Relaxed structures: GeSe2

In GeSe2, one Ge atom in 10 was replaced by C, Mo or W. All runs used one cell of 30 atoms, in which the atoms and the lattice relaxed.

C substituting for Ge in GeSe2 (I-42d), 1 in 10, relaxed in HSE06:
{"group": "I-4", "cell": {"a": 13.358, "c": 9.356}, "sites": [["C", "2c", 0, 0.5, 0.25], ["Ge", "2b", 0, 0, 0.5], ["Ge", "8g", 0.091, 0.3067, 0.0131], ["Ge", "8g", 0.0996, 0.7988, 0.7461], ["Se", "8g", 0.0421, 0.6217, 0.3548], ["Se", "8g", 0.046, 0.1473, 0.6251], ["Se", "8g", 0.0533, 0.6549, 0.8774], ["Se", "8g", 0.055, 0.1551, 0.1345], ["Se", "8g", 0.2357, 0.7423, 0.6052]]}

C substituting for Ge in GeSe2 (I-42d), 1 in 10, relaxed in PBEsol:
{"group": "I-4", "cell": {"a": 12.92, "c": 9.405}, "sites": [["C", "2b", 0, 0, 0.5], ["Ge", "2d", 0, 0.5, 0.75], ["Ge", "8g", 0.091, 0.8055, 0.2622], ["Ge", "8g", 0.0996, 0.298, 0.9964], ["Se", "8g", 0.0401, 0.1276, 0.603], ["Se", "8g", 0.0487, 0.649, 0.3818], ["Se", "8g", 0.0522, 0.6524, 0.8726], ["Se", "8g", 0.0566, 0.1471, 0.1272], ["Se", "8g", 0.2438, 0.2456, 0.8574]]}

C substituting for Ge in GeSe2 (I-42d), 1 in 10, relaxed in r2SCAN:
{"group": "I-4", "cell": {"a": 13.247, "c": 9.379}, "sites": [["C", "2c", 0, 0.5, 0.25], ["Ge", "2b", 0, 0, 0.5], ["Ge", "8g", 0.0914, 0.3059, 0.012], ["Ge", "8g", 0.0998, 0.7986, 0.7465], ["Se", "8g", 0.0423, 0.6238, 0.3549], ["Se", "8g", 0.0471, 0.149, 0.6237], ["Se", "8g", 0.0534, 0.1531, 0.1328], ["Se", "8g", 0.0537, 0.6529, 0.877], ["Se", "8g", 0.2386, 0.7432, 0.6074]]}

C substituting for Ge in GeSe2 (I-42d), 1 in 10, relaxed in r2SCAN+D3(BJ):
{"group": "I-4", "cell": {"a": 12.945, "c": 9.439}, "sites": [["C", "2c", 0, 0.5, 0.25], ["Ge", "2b", 0, 0, 0.5], ["Ge", "8g", 0.0914, 0.3052, 0.0114], ["Ge", "8g", 0.1, 0.798, 0.7467], ["Se", "8g", 0.0416, 0.6271, 0.3543], ["Se", "8g", 0.0498, 0.1519, 0.6219], ["Se", "8g", 0.0502, 0.15, 0.1317], ["Se", "8g", 0.0551, 0.6488, 0.8767], ["Se", "8g", 0.2431, 0.7445, 0.6095]]}

Mo substituting for Ge in GeSe2 (I-42d), 1 in 10, relaxed in HSE06:
{"group": "I-4", "cell": {"a": 13.422, "c": 9.667}, "sites": [["Ge", "2b", 0, 0, 0.5], ["Ge", "8g", 0.1007, 0.8018, 0.7493], ["Ge", "8g", 0.103, 0.2956, 0.995], ["Mo", "2c", 0, 0.5, 0.25], ["Se", "8g", 0.0418, 0.146, 0.6243], ["Se", "8g", 0.0436, 0.6601, 0.871], ["Se", "8g", 0.0529, 0.6382, 0.3813], ["Se", "8g", 0.0565, 0.1526, 0.1235], ["Se", "8g", 0.2462, 0.7494, 0.6308]]}

Mo substituting for Ge in GeSe2 (I-42d), 1 in 10, relaxed in PBEsol:
{"group": "I-4", "cell": {"a": 12.754, "c": 9.888}, "sites": [["Ge", "2b", 0, 0, 0.5], ["Ge", "8g", 0.1003, 0.8022, 0.7494], ["Ge", "8g", 0.1043, 0.2935, 0.9952], ["Mo", "2c", 0, 0.5, 0.25], ["Se", "8g", 0.0467, 0.6511, 0.8706], ["Se", "8g", 0.0468, 0.1461, 0.1229], ["Se", "8g", 0.0496, 0.6475, 0.3763], ["Se", "8g", 0.0515, 0.151, 0.6237], ["Se", "8g", 0.2437, 0.7441, 0.1321]]}

Mo substituting for Ge in GeSe2 (I-42d), 1 in 10, relaxed in r2SCAN:
{"group": "I-4", "cell": {"a": 13.256, "c": 9.722}, "sites": [["Ge", "2d", 0, 0.5, 0.75], ["Ge", "8g", 0.1008, 0.3022, 0.9992], ["Ge", "8g", 0.1035, 0.7947, 0.2445], ["Mo", "2b", 0, 0, 0.5], ["Se", "8g", 0.0441, 0.6473, 0.874], ["Se", "8g", 0.0444, 0.1581, 0.1203], ["Se", "8g", 0.0519, 0.1408, 0.6304], ["Se", "8g", 0.0537, 0.6509, 0.3733], ["Se", "8g", 0.2485, 0.7492, 0.6187]]}

Mo substituting for Ge in GeSe2 (I-42d), 1 in 10, relaxed in r2SCAN+D3(BJ):
{"group": "I-4", "cell": {"a": 12.835, "c": 9.875}, "sites": [["Ge", "2b", 0, 0, 0.5], ["Ge", "8g", 0.1005, 0.8022, 0.7493], ["Ge", "8g", 0.1038, 0.2942, 0.995], ["Mo", "2c", 0, 0.5, 0.25], ["Se", "8g", 0.0463, 0.6534, 0.871], ["Se", "8g", 0.0491, 0.1484, 0.1237], ["Se", "8g", 0.0492, 0.1496, 0.6241], ["Se", "8g", 0.0499, 0.6457, 0.3796], ["Se", "8g", 0.2458, 0.2538, 0.3686]]}

W substituting for Ge in GeSe2 (I-42d), 1 in 10, relaxed in HSE06:
{"group": "I-4", "cell": {"a": 13.44, "c": 9.673}, "sites": [["Ge", "2b", 0, 0, 0.5], ["Ge", "8g", 0.1007, 0.802, 0.7495], ["Ge", "8g", 0.1035, 0.2951, 0.9944], ["Se", "8g", 0.0415, 0.1459, 0.6241], ["Se", "8g", 0.0431, 0.6605, 0.8706], ["Se", "8g", 0.0526, 0.6384, 0.3803], ["Se", "8g", 0.0568, 0.1523, 0.1227], ["Se", "8g", 0.2462, 0.7499, 0.6315], ["W", "2c", 0, 0.5, 0.25]]}

W substituting for Ge in GeSe2 (I-42d), 1 in 10, relaxed in PBEsol:
{"group": "I-4", "cell": {"a": 12.79, "c": 9.884}, "sites": [["Ge", "2d", 0, 0.5, 0.75], ["Ge", "8g", 0.1003, 0.3024, 0.9995], ["Ge", "8g", 0.1046, 0.793, 0.2444], ["Se", "8g", 0.0462, 0.1517, 0.12], ["Se", "8g", 0.0472, 0.6459, 0.3723], ["Se", "8g", 0.0491, 0.1473, 0.6261], ["Se", "8g", 0.051, 0.6507, 0.8737], ["Se", "8g", 0.2436, 0.756, 0.6175], ["W", "2b", 0, 0, 0.5]]}

W substituting for Ge in GeSe2 (I-42d), 1 in 10, relaxed in r2SCAN:
{"group": "I-4", "cell": {"a": 13.27, "c": 9.731}, "sites": [["Ge", "2b", 0, 0, 0.5], ["Ge", "8g", 0.1008, 0.8024, 0.7493], ["Ge", "8g", 0.1038, 0.2943, 0.994], ["Se", "8g", 0.0439, 0.1472, 0.624], ["Se", "8g", 0.0441, 0.6584, 0.8699], ["Se", "8g", 0.0513, 0.6408, 0.3795], ["Se", "8g", 0.0538, 0.1507, 0.1228], ["Se", "8g", 0.248, 0.2492, 0.3684], ["W", "2c", 0, 0.5, 0.25]]}

W substituting for Ge in GeSe2 (I-42d), 1 in 10, relaxed in r2SCAN+D3(BJ):
{"group": "I-4", "cell": {"a": 12.856, "c": 9.879}, "sites": [["Ge", "2b", 0, 0, 0.5], ["Ge", "8g", 0.1005, 0.8024, 0.7493], ["Ge", "8g", 0.1041, 0.2938, 0.9944], ["Se", "8g", 0.046, 0.6539, 0.8706], ["Se", "8g", 0.0489, 0.1495, 0.624], ["Se", "8g", 0.0492, 0.1482, 0.1234], ["Se", "8g", 0.0494, 0.6455, 0.3788], ["Se", "8g", 0.2454, 0.2537, 0.3683], ["W", "2c", 0, 0.5, 0.25]]}
